Relaxed structures: Pb7S5Te2

One point defect at a time was put into Pb7S5Te2: Pb-on-S antisite (site 3 of 3); Pb vacancy (next to 6 S); Cu interstitial. The perfect cell has 28 atoms. Its lattice was held, and the atoms relaxed.

Pb7S5Te2 (P-1), relaxed in PBEsol:
{"group": "P-1", "cell": {"a": 4.288, "b": 7.423, "c": 12.828, "alpha": 84.32, "beta": 90.0, "gamma": 73.21}, "sites": [["Pb", "1b", 0, 0, 0.5], ["Pb", "2i", 0.1413, 0.7171, 0.0677], ["Pb", "2i", 0.304, 0.3915, 0.666], ["Pb", "2i", 0.4243, 0.151, 0.203], ["S", "1d", 0.5, 0, 0], ["S", "2i", 0.0569, 0.8863, 0.2786], ["S", "2i", 0.2192, 0.5617, 0.8659], ["Te", "2i", 0.3457, 0.3088, 0.4253]]}

A neutral Pb-on-S antisite (site 3 of 3) in Pb7S5Te2 (P-1), 28-atom cell, spin-polarized, relaxed in PBEsol:
28
Lattice="-7.1064 2.144 0.0092 0 8.5761 0 1.3087 -4.2881 -12.7609" pbc="T T T"
S -5.686 0.032 -12.674
S -5.777 4.262 -12.731
Pb -3.832 -2.105 -11.859
Pb -4.02 2.219 -11.744
S -1.936 -0.048 -11.036
S -1.943 4.333 -11.031
Pb -0.066 -2.137 -10.165
Pb -0.077 2.182 -10.192
S -5.376 2.156 -9.171
S -5.36 6.392 -9.187
Pb -3.454 -0.008 -8.498
Pb -3.456 4.3 -8.457
Te -1.456 2.115 -7.348
Te -1.432 6.432 -7.345
Pb -6.404 2.146 -6.397
Pb -6.434 6.407 -6.42
Te -4.377 -0.037 -5.433
Te -4.378 4.285 -5.422
Pb -2.373 2.147 -4.303
Pb -2.212 6.426 -4.32
S -0.506 -0.021 -3.64
S -0.461 4.259 -3.576
Pb -5.83 4.222 -2.571
Pb -5.827 8.671 -2.575
S -3.832 2.126 -1.705
Pb -3.836 6.398 -1.729
Pb -1.796 4.206 -0.882
Pb -1.937 8.689 -0.854

A neutral Pb vacancy (next to 6 S) in Pb7S5Te2 (P-1), 28-atom cell, relaxed in PBEsol:
27
Lattice="-7.1064 2.144 0.0092 0 8.5761 0 1.3087 -4.2881 -12.7609" pbc="T T T"
Pb -3.877 2.146 -11.904
S -1.893 0.129 -10.977
S -1.872 4.178 -11.016
Pb -0.064 -2.16 -10.219
Pb -0.053 2.147 -10.224
S -5.293 2.087 -9.17
S -5.359 6.508 -9.088
Pb -3.447 -0.039 -8.6
Pb -3.462 4.314 -8.606
Te -1.437 2.17 -7.339
Te -1.447 6.426 -7.271
Pb -6.414 6.438 -6.485
Pb -6.443 2.158 -6.393
Te -4.363 -0.006 -5.441
Te -4.366 4.3 -5.447
Pb -2.349 2.161 -4.195
Pb -2.314 6.428 -4.192
S -0.458 0.021 -3.564
S -0.488 4.246 -3.499
Pb -5.754 4.258 -2.498
Pb -5.729 8.623 -2.498
S -3.808 2.057 -1.815
S -3.885 6.487 -1.722
Pb -1.911 4.254 -0.833
Pb -1.924 8.606 -0.812
S -0.091 6.308 -0.06
S -0.099 2.238 -0.004

A neutral Cu interstitial in Pb7S5Te2 (P-1), 28-atom cell, relaxed in PBEsol:
29
Lattice="-7.1064 2.144 0.0092 0 8.5761 0 1.3087 -4.2881 -12.7609" pbc="T T T"
Pb -3.954 -2.163 -11.859
Pb -3.856 2.168 -11.903
S -2.092 0.014 -11.098
S -1.921 4.262 -10.934
Pb -0.049 -1.943 -10.316
Pb -0.058 1.909 -10.317
S -5.321 2.107 -9.189
S -5.536 6.468 -9.224
Cu -0.749 4.26 -8.849
Pb -3.508 -0.04 -8.525
Pb -3.685 4.344 -8.456
Te -1.467 2.164 -7.379
Te -1.424 6.397 -7.379
Pb 0.641 0.002 -6.344
Pb -6.439 6.442 -6.107
Te -4.306 0.027 -5.439
Te -4.336 4.261 -5.394
Pb -2.296 2.15 -4.204
Pb -2.317 6.447 -4.235
S -0.418 -0.011 -3.535
S -0.427 4.303 -3.476
Pb -5.693 8.617 -2.566
Pb -5.701 4.274 -2.535
S -3.798 2.152 -1.692
S -3.767 6.426 -1.71
Pb -1.92 4.294 -0.902
Pb -1.877 8.58 -0.828
S 0.006 6.45 -0.058
S -7.043 4.268 -0.007
